PbSnSe2Te (R3m)

The starting structure is that of Bi2Se2Te (R-3m), with Bi replaced by equal parts of Pb and Sn in one ordered arrangement.

The geometry is from rVV10 (420 eV cutoff) under symmetry constraints. Single-point runs followed with r2SCAN+rVV10+SOC.

Computing times, on virtual CPUs of a shared Intel Xeon (Granite Rapids) server
Method | k-points | One run
rVV10 | 10×10×10 | 2.2 min on 2 CPUs
r2SCAN+rVV10+SOC | 10×10×10 | 13 min on 2 CPUs
One run is the wall time to compute the 5-atom cell from scratch, at fixed geometry with those k-points, plus any analysis of its bands, orbitals and charges, which differs between methods.

The density of states is a broadened average over interpolated bands, and can be 20% or more from the value at the Fermi level itself. The geometry comes from the rVV10 functional, which tends to make lattice constants too large, by up to about 3%.

The crystal is trigonal (R3m). Its primitive cell in JSON:
{"lattice_angstrom": [[2.1069, -3.6493, 0.0], [-2.1069, -3.6493, 0.0], [0.0, 2.4329, -9.847]], "species": ["Se", "Se", "Sn", "Te", "Pb"], "fractional": [[0.7907, 0.7907, 0.3722], [0.2034, 0.2034, 0.6103], [0.4065, 0.4065, 0.2195], [0.0097, 0.0097, 0.0292], [0.5896, 0.5896, 0.7688]]}

Property | rVV10 | r2SCAN+rVV10+SOC
Formation energy (eV/atom) | −0.276 | n/a
Volume per atom (Å³) | 30.28 | n/a
Density of states at E_F (states/eV per atom) | 0.39 | 0.31

It has no band gap in rVV10, and the states at the Fermi level are mainly Se p and Te p.